Relaxed structures: Hf5NbC6

Films of Hf5NbC6 with (010) faces were cut to different thicknesses. Each has the bulk's composition, and bare surfaces. Indices refer to the conventional cell of the ordered crystal (C2/m). On the cubic axes of the simpler crystal in which Nb and Hf aren't told apart, (010) is of the type {110}. The in-plane lattice was held at the bulk's, and all atoms relaxed.

Hf5NbC6 (C2/m), relaxed in PBE (VASP):
{"group": "C2/m", "cell": {"a": 5.652, "b": 9.793, "c": 5.654, "beta": 109.48}, "sites": [["C", "4i", 0.2467, 0.5, 0.2525], ["C", "8j", 0.2469, 0.3353, 0.7469], ["Hf", "2a", 0, 0, 0], ["Hf", "4g", 0, 0.3333, 0], ["Hf", "4h", 0, 0.1665, 0.5], ["Nb", "2d", 0, 0.5, 0.5]]}

The (010) surface of Hf5NbC6 (C2/m), 4.9 Å film, relaxed in PBE (VASP):
12
Lattice="5.6537 0 0 -1.8852 5.328 0 0 0 16.2653" pbc="T T F"
Hf 0 0 6.606
C 3.745 1.297 6.569
Hf 1.884 2.664 6.606
C 0.024 4.031 6.569
Nb 2.827 0 8.133
C 0.959 1.32 8.133
Hf -0.943 2.664 8.133
C 2.81 4.008 8.133
Hf 0 0 9.659
C 3.745 1.297 9.696
Hf 1.884 2.664 9.659
C 0.024 4.031 9.696

The (010) surface of Hf5NbC6 (C2/m), 9.8 Å film, relaxed in PBE (VASP):
24
Lattice="5.6537 0 0 -1.8852 5.328 0 0 0 21.1618" pbc="T T F"
Hf 0 0 6.641
C 3.741 1.292 6.613
Hf 1.884 2.664 6.643
C 0.027 4.036 6.613
Nb 2.827 0 8.017
C 0.956 1.322 8.059
Hf -0.943 2.664 8.096
C 2.813 4.006 8.059
Hf 0 0 9.809
C 3.765 1.332 9.788
Hf 1.884 2.664 9.82
C 0.003 3.996 9.788
Hf 2.827 0 11.342
C 0.946 1.332 11.374
Hf -0.943 2.664 11.353
C 2.823 3.996 11.374
Hf 0 0 13.066
C 3.756 1.342 13.103
Nb 1.884 2.664 13.145
C 0.013 3.986 13.103
Hf 2.827 0 14.519
C 0.97 1.372 14.549
Hf -0.943 2.664 14.521
C 2.799 3.956 14.549

The (010) surface of Hf5NbC6 (C2/m), 14.7 Å film, relaxed in PBE (VASP):
36
Lattice="5.6537 0 0 -1.8852 5.328 0 0 0 26.0582" pbc="T T F"
Hf 0 0 6.64
C 3.743 1.288 6.597
Hf 1.884 2.664 6.637
C 0.026 4.04 6.597
Nb 2.827 0 8.036
C 0.956 1.324 8.066
Hf -0.943 2.664 8.106
C 2.812 4.004 8.066
Hf 0 0 9.806
C 3.764 1.328 9.767
Hf 1.884 2.664 9.801
C 0.004 4 9.767
Hf 2.827 0 11.387
C 0.954 1.344 11.407
Hf -0.943 2.664 11.395
C 2.815 3.984 11.407
Hf 0 0 13.029
C 3.747 1.35 13.029
Nb 1.884 2.664 13.029
C 0.022 3.978 13.029
Hf 2.827 0 14.671
C 0.954 1.344 14.651
Hf -0.943 2.664 14.663
C 2.815 3.984 14.651
Hf 0 0 16.253
C 3.764 1.328 16.291
Hf 1.884 2.664 16.258
C 0.004 4 16.291
Nb 2.827 0 18.023
C 0.956 1.324 17.992
Hf -0.943 2.664 17.952
C 2.812 4.004 17.992
Hf 0 0 19.419
Hf 1.884 2.664 19.422
C 3.743 1.288 19.462
C 0.026 4.04 19.462
